Relaxed structures: Cd3S2Se

One point defect at a time was put into Cd3S2Se: S vacancy; H interstitial; O interstitial. The perfect cell has 30 atoms. Its lattice was held, and the atoms relaxed.

A neutral S vacancy in Cd3S2Se (Immm), 30-atom cell, relaxed in r2SCAN:
29
Lattice="-5.8627 -2.7693 -5.8682 5.8627 2.7693 -5.8682 7.817 -5.5386 0" pbc="T T T"
Cd 0.135 -0.013 -11.613
S 5.863 -5.539 -9.805
Cd 1.954 -2.769 -9.688
Cd 5.867 -2.8 -9.707
S 2.036 0.052 -9.729
Cd 3.915 -5.592 -7.902
Cd 7.81 -5.485 -7.902
Cd 3.977 -0.201 -7.922
S 3.924 -2.849 -7.821
S 7.865 -2.766 -7.833
S -0.016 -2.689 -7.821
Se 1.87 -5.599 -5.944
Cd -1.943 -2.763 -5.856
Cd 1.954 -2.769 -5.88
Cd 5.852 -2.776 -5.856
Se 5.855 0.037 -5.89
Se 9.779 -0.037 -5.89
Se 2.039 0.06 -5.944
Se 5.863 -5.539 -5.782
Cd 9.636 -2.756 -5.745
Cd 3.793 -5.516 -3.933
S 3.906 -2.802 -3.905
S 7.736 -2.821 -3.861
S 0.002 -2.736 -3.905
Cd 0.116 -0.022 -3.933
Cd 3.905 0.031 -3.839
Cd 5.795 -2.568 -2.053
Cd 1.954 -2.769 -2.04
S 1.906 -0.004 -1.965

A neutral S vacancy in Cd3S2Se (Immm), 30-atom cell, relaxed in PBEsol:
29
Lattice="-5.7943 -2.7426 -5.8122 5.7943 2.7426 -5.8122 7.7257 -5.4852 0" pbc="T T T"
Cd 0.136 -0.012 -11.497
S 5.794 -5.485 -9.718
Cd 5.801 -2.77 -9.611
Cd 1.931 -2.743 -9.589
S 2.019 0.056 -9.632
Cd 3.872 -5.542 -7.83
Cd 7.717 -5.428 -7.83
S 7.781 -2.738 -7.753
Cd 3.94 -0.205 -7.85
S 3.883 -2.829 -7.743
S -0.02 -2.656 -7.743
Se 1.841 -5.544 -5.894
Se 2.022 0.059 -5.894
Cd -1.923 -2.738 -5.801
Cd 1.931 -2.743 -5.828
Cd 5.786 -2.748 -5.801
Se 5.788 0.037 -5.829
Se 9.663 -0.037 -5.829
Se 5.794 -5.485 -5.727
Cd 9.521 -2.73 -5.684
Cd 3.744 -5.463 -3.9
S 3.858 -2.779 -3.873
S 0.005 -2.706 -3.873
Cd 0.119 -0.022 -3.9
S 7.638 -2.799 -3.82
Cd 3.856 0.027 -3.799
Cd 1.931 -2.743 -2.021
Cd 5.718 -2.537 -2.037
S 1.877 -0.005 -1.941

A neutral H interstitial in Cd3S2Se (Immm), 30-atom cell, relaxed in r2SCAN:
31
Lattice="-5.8627 -2.7693 -5.8682 5.8627 2.7693 -5.8682 7.817 -5.5386 0" pbc="T T T"
S 5.947 -5.629 -9.817
S 2.057 0.046 -9.847
Cd 2.023 -2.682 -9.73
Cd 6.016 -3.047 -9.649
Cd 3.943 -5.508 -7.96
S 4.018 -2.709 -7.892
Cd 0.11 -0.025 -7.94
Cd 3.962 0.066 -7.921
S 7.917 -2.75 -7.836
S 0.07 -2.746 -7.82
Cd -2.094 -2.681 -6.107
Se 5.914 -5.5 -5.952
Se 2.024 -5.497 -5.869
Cd 2.111 -2.731 -5.944
Cd 5.924 -2.716 -5.916
Cd 9.878 -2.731 -5.907
Se 2.027 0.028 -5.915
Se 5.958 0.032 -5.911
Se -1.803 -5.449 -5.834
H -0.42 -3.655 -4.575
S 7.899 -2.666 -3.964
Cd 3.994 -5.516 -3.866
Cd 7.818 -5.31 -3.948
S 3.996 -2.754 -3.936
S 0.138 -2.621 -3.891
Cd 3.998 -0.054 -3.88
Cd 5.952 -2.718 -2.061
S 1.928 -0.04 -2.098
S 5.94 -5.483 -2.007
Cd 2.132 -2.823 -1.985
Cd 0.062 0.02 -0.069

A neutral H interstitial in Cd3S2Se (Immm), 30-atom cell, relaxed in PBEsol:
31
Lattice="-5.7943 -2.7426 -5.8122 5.7943 2.7426 -5.8122 7.7257 -5.4852 0" pbc="T T T"
S 2.034 0.052 -9.758
S 5.879 -5.585 -9.725
Cd 2.001 -2.65 -9.633
Cd 5.949 -3.024 -9.546
Cd 3.894 -5.454 -7.889
Cd 0.112 -0.023 -7.868
Cd 3.926 0.066 -7.855
S 3.968 -2.678 -7.811
S 7.83 -2.719 -7.751
S 0.07 -2.72 -7.742
Cd -2.064 -2.649 -6.048
Se 5.844 -5.442 -5.903
Cd 2.075 -2.704 -5.879
Cd 5.852 -2.687 -5.859
Se 2.008 0.03 -5.859
Se 5.89 0.035 -5.852
Se -1.774 -5.387 -5.769
Se 2.002 -5.444 -5.811
Cd 9.767 -2.7 -5.847
H -0.437 -3.664 -4.536
Cd 7.726 -5.257 -3.913
S 3.95 -2.732 -3.899
S 0.133 -2.591 -3.866
S 7.808 -2.632 -3.932
Cd 3.949 -5.463 -3.825
Cd 3.952 -0.061 -3.837
S 1.9 -0.046 -2.082
S 5.873 -5.428 -1.985
Cd 2.096 -2.793 -1.977
Cd 5.884 -2.693 -2.044
Cd 0.064 0.023 -0.067

A neutral O interstitial in Cd3S2Se (Immm), 30-atom cell, relaxed in r2SCAN:
31
Lattice="-5.8627 -2.7693 -5.8682 5.8627 2.7693 -5.8682 7.817 -5.5386 0" pbc="T T T"
S 5.827 -5.486 -9.856
S 1.867 0.004 -9.853
Cd 1.906 -2.865 -9.761
Cd 5.77 -2.744 -9.766
S -0.089 -2.817 -7.96
Cd -0.058 -0.045 -8.007
Cd 3.874 -5.516 -7.945
S 3.814 -2.744 -7.874
S 7.761 -2.658 -7.923
Cd 3.853 -0.025 -7.936
Cd 5.943 -2.78 -6.067
Se 5.873 -5.613 -6.016
Cd -2.013 -2.789 -5.958
Se 1.859 0.024 -5.971
Se 1.913 -5.449 -5.887
Cd 13.623 -2.782 -5.906
Cd 1.776 -2.709 -5.946
Cd 9.739 -2.749 -5.949
Se 5.765 -0.039 -5.828
S 4.428 -3.208 -4.002
S -0.136 -2.762 -3.974
S 7.91 -2.823 -3.979
O 3.109 -2.254 -3.975
Cd 3.901 -5.734 -3.858
Cd 7.749 -5.534 -3.886
Cd 3.752 0.087 -3.886
Cd 1.774 -2.709 -2.069
Cd 5.945 -2.762 -1.979
S 1.856 0.012 -1.986
S 5.877 -5.626 -1.943
Se 3.809 -2.752 -0.101

A neutral O interstitial in Cd3S2Se (Immm), 30-atom cell, relaxed in PBEsol:
31
Lattice="-5.7943 -2.7426 -5.8122 5.7943 2.7426 -5.8122 7.7257 -5.4852 0" pbc="T T T"
S 5.756 -5.424 -9.765
S 1.849 -0.004 -9.762
Cd 1.887 -2.843 -9.665
Cd 5.698 -2.714 -9.67
Cd 3.827 -5.462 -7.871
S -0.091 -2.79 -7.89
S 7.674 -2.626 -7.851
Cd -0.055 -0.038 -7.937
Cd 3.809 -0.027 -7.859
S 3.766 -2.716 -7.791
Se 5.803 -5.558 -5.962
Cd 5.88 -2.75 -6.016
Cd -1.988 -2.763 -5.904
Cd 1.741 -2.683 -5.903
Cd 9.624 -2.722 -5.897
Se 1.835 0.024 -5.911
Se 1.895 -5.397 -5.825
Cd 13.467 -2.75 -5.846
Se 5.693 -0.036 -5.762
S 4.396 -3.196 -3.966
S 7.816 -2.801 -3.946
S -0.134 -2.733 -3.94
O 3.082 -2.242 -3.941
Cd 3.865 -5.693 -3.817
Cd 7.655 -5.483 -3.847
Cd 3.701 0.109 -3.844
Cd 1.741 -2.68 -2.041
Cd 5.88 -2.735 -1.955
S 1.833 0.01 -1.965
S 5.808 -5.574 -1.919
Se 3.761 -2.724 -0.099
